Relaxed structures: Al2PAs

In Al2PAs, every Al atom was replaced by Ga or In. Each began in the structure of Al2PAs, and the atoms and the lattice relaxed within its symmetry.

Al2PAs (R-3m), relaxed in PBE (SIESTA):
{"group": "R-3m", "cell": {"a": 3.653, "c": 18.378}, "sites": [["Al", "6c", 0, 0, 0.2447], ["As", "3a", 0, 0, 0], ["P", "3b", 0, 0, 0.5]]}

Ga2PAs (R-3m), relaxed in PBEsol (our DFT code):
{"group": "R-3m", "cell": {"a": 3.637, "c": 18.378}, "sites": [["As", "3a", 0, 0, 0], ["Ga", "6c", 0, 0, 0.244], ["P", "3b", 0, 0, 0.5]]}

Ga2PAs (R-3m), relaxed in LDA (VASP):
{"group": "R-3m", "cell": {"a": 3.618, "c": 18.202}, "sites": [["As", "3a", 0, 0, 0], ["Ga", "6c", 0, 0, 0.2442], ["P", "3b", 0, 0, 0.5]]}

Ga2PAs (R-3m), relaxed in r2SCAN (our DFT code):
{"group": "R-3m", "cell": {"a": 3.665, "c": 18.389}, "sites": [["As", "3a", 0, 0, 0], ["Ga", "6c", 0, 0, 0.2443], ["P", "3b", 0, 0, 0.5]]}

Ga2PAs (R-3m), relaxed in PBE (SIESTA):
{"group": "R-3m", "cell": {"a": 3.717, "c": 18.873}, "sites": [["As", "3a", 0, 0, 0], ["Ga", "6c", 0, 0, 0.2432], ["P", "3b", 0, 0, 0.5]]}

In2PAs (R-3m), relaxed in LDA (VASP):
{"group": "R-3m", "cell": {"a": 3.885, "c": 19.26}, "sites": [["As", "3a", 0, 0, 0], ["In", "6c", 0, 0, 0.2463], ["P", "3b", 0, 0, 0.5]]}

In2PAs (R-3m), relaxed in PBE (SIESTA):
{"group": "R-3m", "cell": {"a": 3.998, "c": 19.892}, "sites": [["As", "3a", 0, 0, 0], ["In", "6c", 0, 0, 0.2459], ["P", "3b", 0, 0, 0.5]]}

Ga2PAs (R-3m), held on the lattice of Al2PAs, relaxed in LDA (VASP):
{"group": "R-3m", "cell": {"a": 3.591, "c": 18.029}, "sites": [["As", "3a", 0, 0, 0], ["Ga", "6c", 0, 0, 0.2444], ["P", "3b", 0, 0, 0.5]]}

Ga2PAs (R-3m), held on the lattice of Al2PAs, relaxed in r2SCAN (our DFT code):
{"group": "R-3m", "cell": {"a": 3.623, "c": 18.093}, "sites": [["As", "3a", 0, 0, 0], ["Ga", "6c", 0, 0, 0.2447], ["P", "3b", 0, 0, 0.5]]}

Ga2PAs (R-3m), held on the lattice of Al2PAs, relaxed in PBE (SIESTA):
{"group": "R-3m", "cell": {"a": 3.653, "c": 18.378}, "sites": [["As", "3a", 0, 0, 0], ["Ga", "6c", 0, 0, 0.2438], ["P", "3b", 0, 0, 0.5]]}
